Relaxed structures: ZrPdIn2

In ZrPdIn2, a fraction x of the Pd atoms was replaced by Pt. Every composition used one cell of 16 atoms with 4 of these sites, and the atoms and the lattice relaxed.

ZrPdIn2 (P4/mmm), relaxed in r2SCAN:
{"group": "P4/mmm", "cell": {"a": 3.24, "c": 7.494}, "sites": [["In", "2h", 0.5, 0.5, 0.2804], ["Pd", "1b", 0, 0, 0.5], ["Zr", "1a", 0, 0, 0]]}

ZrPdIn2 (P4/mmm), relaxed in PBEsol:
{"group": "P4/mmm", "cell": {"a": 3.214, "c": 7.425}, "sites": [["In", "2h", 0.5, 0.5, 0.2792], ["Pd", "1b", 0, 0, 0.5], ["Zr", "1a", 0, 0, 0]]}

Zr4Pd3PtIn8 (I4/mmm), relaxed in PBEsol:
{"group": "I4/mmm", "cell": {"a": 6.443, "c": 14.813}, "sites": [["In", "16m", 0.2497, 0.2497, 0.3894], ["Pd", "2b", 0, 0, 0.5], ["Pd", "4c", 0, 0.5, 0], ["Pt", "2a", 0, 0, 0], ["Zr", "4d", 0, 0.5, 0.25], ["Zr", "4e", 0, 0, 0.2497]]}

Zr2PdPtIn4 (P4/mmm), relaxed in r2SCAN:
{"group": "P4/mmm", "cell": {"a": 4.595, "c": 7.477}, "sites": [["In", "4i", 0, 0.5, 0.2802], ["Pd", "1d", 0.5, 0.5, 0.5], ["Pt", "1b", 0, 0, 0.5], ["Zr", "1a", 0, 0, 0], ["Zr", "1c", 0.5, 0.5, 0]]}

Zr2PdPtIn4 (P4/mmm), relaxed in PBEsol:
{"group": "P4/mmm", "cell": {"a": 4.562, "c": 7.403}, "sites": [["In", "4i", 0, 0.5, 0.2786], ["Pd", "1d", 0.5, 0.5, 0.5], ["Pt", "1b", 0, 0, 0.5], ["Zr", "1a", 0, 0, 0], ["Zr", "1c", 0.5, 0.5, 0]]}

Zr4PdPt3In8 (I4/mmm), relaxed in PBEsol:
{"group": "I4/mmm", "cell": {"a": 6.479, "c": 14.711}, "sites": [["In", "16m", 0.2495, 0.2495, 0.3892], ["Pd", "2b", 0, 0, 0.5], ["Pt", "2a", 0, 0, 0], ["Pt", "4c", 0, 0.5, 0], ["Zr", "4d", 0, 0.5, 0.25], ["Zr", "4e", 0, 0, 0.2491]]}

ZrPtIn2 (P4/mmm), relaxed in r2SCAN:
{"group": "P4/mmm", "cell": {"a": 3.275, "c": 7.387}, "sites": [["In", "2h", 0.5, 0.5, 0.2802], ["Pt", "1b", 0, 0, 0.5], ["Zr", "1a", 0, 0, 0]]}

ZrPtIn2 (P4/mmm), relaxed in PBEsol:
{"group": "P4/mmm", "cell": {"a": 3.25, "c": 7.325}, "sites": [["In", "2h", 0.5, 0.5, 0.2783], ["Pt", "1b", 0, 0, 0.5], ["Zr", "1a", 0, 0, 0]]}
